Computed properties of Hf2NbCN (R3m)

This crystal was derived from Hf2ZrCN (R3m; itself made from Hf3N2 by substitution) by replacing Zr by Nb.

Method
Structure relaxed by r2SCAN in our DFT code. Relaxed separately: PBEsol (our DFT code).

Computing times, on virtual CPUs of a shared Intel Xeon server
Method | k-points | One run
r2SCAN (our DFT code) | 13×13×13 | 3.4 min on 1 CPU
PBEsol (our DFT code) | 13×13×13 | 2.1 min on 1 CPU
SCAN+rVV10 (VASP) | 13×13×13 | not given
SCAN (VASP) | 13×13×13 | not given
HSE06 (our DFT code) | 11×11×11 | 82 s on 12 CPUs
HISS (our DFT code) | 11×11×11 | 84 s on 12 CPUs
PBEsol+DMFT (w2dynamics) | 14×14×14 | not given
One run is the wall time to compute the 5-atom cell from scratch, at fixed geometry with those k-points, plus any analysis of its bands, orbitals and charges, which differs between methods. DMFT's k-points and times are for primitive cells, which can have fewer atoms, and one run covers its bands and all the iterations of its loop.

The formation energy's elemental references include diamond-cubic C. The plasma energy is the unscreened one, from the bands' slopes on the Fermi surface, which was sampled on a fine grid of its own, and not on the k-mesh. It is not the plasmon's energy, which is shifted by transitions between bands. Among metals that have been measured, Drude fits to optical data mostly come within 10% of such values for simple and noble metals. They are up to about 40% lower for transition metals and their compounds, and lower still for strongly correlated ones. The mean over directions is a root mean square. Spin-orbit coupling can matter with Hf: in tests on metals with 5d elements, it lowered the plasma energy by 5% typically and 17% at most. The resistivity is only the part that phonons cause in a perfect, ordered crystal, by the Boltzmann equation with harmonic phonons and no thermal expansion. In tests, half of 74 compounds measured 1.1 to 2 times r2SCAN's value, or 1.2 to 2.1 times PBEsol's, in part from their defects. A quarter measured more, carbides often several times as much, and a few about a third less than was computed. Spin-orbit coupling is left out, and can matter with Hf: in tests with Ta, W, Re, Ir and Pt, leaving it out put the resistivity 4 to 36% low. The mean over directions is the inverse of the mean conductivity, and is near a polycrystal's value.

Structure
Trigonal, R3m (No. 160, hexagonal axes), with a = 3.209 Å, c = 23.084 Å
C 3a (0, 0, 0.3903)
N 3a (0, 0, 0.6084)
Nb 3a (0, 0, 0.2219)
Hf 3a (0, 0, 0.7803), 3a (0, 0, 0.9990)

Properties
Property | Method and value
Formation energy (eV/atom) | r2SCAN gives −1.156, PBEsol gives −1.092
Volume per atom (Å³) | r2SCAN gives 13.72, PBEsol gives 13.46
Resistivity from phonons at 300 K (mean over directions), in μΩ cm | r2SCAN gives 38.8, PBEsol gives 53.1
Drude plasma energy (mean over directions), in eV | r2SCAN gives 2.80, PBEsol gives 2.43

It has no band gap in r2SCAN, and the states at the Fermi level are mainly Nb d and Hf d. It has none in HSE06 or HISS either. Dynamical mean-field theory (PBEsol+DMFT in w2dynamics; U = 3.1 eV and J = 0.48 eV on Nb d; a static U of 6 eV on N p) describes the paramagnet at 600 K. Such results depend on U and J, and some true Mott insulators stay metals. The paramagnet is a Fermi liquid. It has a mass enhancement of 1.1 and no large unscreened d moment.

Stability
At 0 K, r2SCAN finds no imaginary vibration in a supercell of 625 atoms.